Relaxed structures: Cu2HgSiTe4

In Cu2HgSiTe4, one Hg atom in 4 was replaced by Ru or W. All runs used one cell of 32 atoms, in which the atoms and the lattice relaxed.

Ru substituting for Hg in Cu2HgSiTe4 (I-42m), 1 in 4, relaxed in r2SCAN:
{"group": "I-4m2", "cell": {"a": 8.664, "c": 23.403}, "sites": [["Cu", "16j", 0.2425, 0.2468, 0.1227], ["Hg", "2b", 0, 0, 0.5], ["Hg", "2c", 0, 0.5, 0.25], ["Hg", "2d", 0, 0.5, 0.75], ["Ru", "2a", 0, 0, 0], ["Si", "4e", 0, 0, 0.2535], ["Si", "4f", 0, 0.5, 0.5001], ["Te", "8i", 0, 0.2267, 0.8162], ["Te", "8i", 0, 0.235, 0.321], ["Te", "8i", 0, 0.2482, 0.0597], ["Te", "8i", 0, 0.2717, 0.5685]]}

Ru substituting for Hg in Cu2HgSiTe4 (I-42m), 1 in 4, relaxed in PBEsol:
{"group": "I-4m2", "cell": {"a": 8.59, "c": 23.24}, "sites": [["Cu", "16j", 0.2431, 0.2466, 0.1228], ["Hg", "2b", 0, 0, 0.5], ["Hg", "2c", 0, 0.5, 0.25], ["Hg", "2d", 0, 0.5, 0.75], ["Ru", "2a", 0, 0, 0], ["Si", "4e", 0, 0, 0.2537], ["Si", "4f", 0, 0.5, 0.0007], ["Te", "8i", 0, 0.2283, 0.8169], ["Te", "8i", 0, 0.2369, 0.3217], ["Te", "8i", 0, 0.2454, 0.0604], ["Te", "8i", 0, 0.2704, 0.5687]]}

Ru substituting for Hg in Cu2HgSiTe4 (I-42m), 1 in 4, relaxed in r2SCAN+D3(BJ)-ATM:
{"group": "I-4m2", "cell": {"a": 8.628, "c": 23.27}, "sites": [["Cu", "16j", 0.2425, 0.2468, 0.1227], ["Hg", "2b", 0, 0, 0.5], ["Hg", "2c", 0, 0.5, 0.25], ["Hg", "2d", 0, 0.5, 0.75], ["Ru", "2a", 0, 0, 0], ["Si", "4e", 0, 0, 0.2536], ["Si", "4f", 0, 0.5, 0], ["Te", "8i", 0, 0.2268, 0.8163], ["Te", "8i", 0, 0.2352, 0.3211], ["Te", "8i", 0, 0.2484, 0.0599], ["Te", "8i", 0, 0.2715, 0.5686]]}

W substituting for Hg in Cu2HgSiTe4 (I-42m), 1 in 4, spin-polarized, relaxed in r2SCAN:
{"group": "I-4m2", "cell": {"a": 8.675, "c": 23.665}, "sites": [["Cu", "16j", 0.2463, 0.2477, 0.8754], ["Hg", "2b", 0, 0, 0.5], ["Hg", "2c", 0, 0.5, 0.25], ["Hg", "2d", 0, 0.5, 0.75], ["Si", "4e", 0, 0, 0.2531], ["Si", "4f", 0, 0.5, 0.5001], ["Te", "8i", 0, 0.2274, 0.8154], ["Te", "8i", 0, 0.2337, 0.32], ["Te", "8i", 0, 0.2485, 0.0637], ["Te", "8i", 0, 0.2713, 0.5683], ["W", "2a", 0, 0, 0]]}

W substituting for Hg in Cu2HgSiTe4 (I-42m), 1 in 4, spin-polarized, relaxed in PBEsol:
{"group": "I-4m2", "cell": {"a": 8.605, "c": 23.488}, "sites": [["Cu", "16j", 0.2457, 0.248, 0.8753], ["Hg", "2b", 0, 0, 0.5], ["Hg", "2c", 0, 0.5, 0.25], ["Hg", "2d", 0, 0.5, 0.75], ["Si", "4e", 0, 0, 0.2535], ["Si", "4f", 0, 0.5, 0.5001], ["Te", "8i", 0, 0.2291, 0.8159], ["Te", "8i", 0, 0.2362, 0.3209], ["Te", "8i", 0, 0.2459, 0.0645], ["Te", "8i", 0, 0.2702, 0.5689], ["W", "2a", 0, 0, 0]]}

W substituting for Hg in Cu2HgSiTe4 (I-42m), 1 in 4, spin-polarized, relaxed in r2SCAN+D3(BJ)-ATM:
{"group": "I-4m2", "cell": {"a": 8.636, "c": 23.532}, "sites": [["Cu", "16j", 0.2464, 0.2477, 0.8755], ["Hg", "2b", 0, 0, 0.5], ["Hg", "2c", 0, 0.5, 0.25], ["Hg", "2d", 0, 0.5, 0.75], ["Si", "4e", 0, 0, 0.2532], ["Si", "4f", 0, 0.5, 0.0001], ["Te", "8i", 0, 0.2276, 0.8156], ["Te", "8i", 0, 0.234, 0.3201], ["Te", "8i", 0, 0.249, 0.0639], ["Te", "8i", 0, 0.2711, 0.5683], ["W", "2a", 0, 0, 0]]}
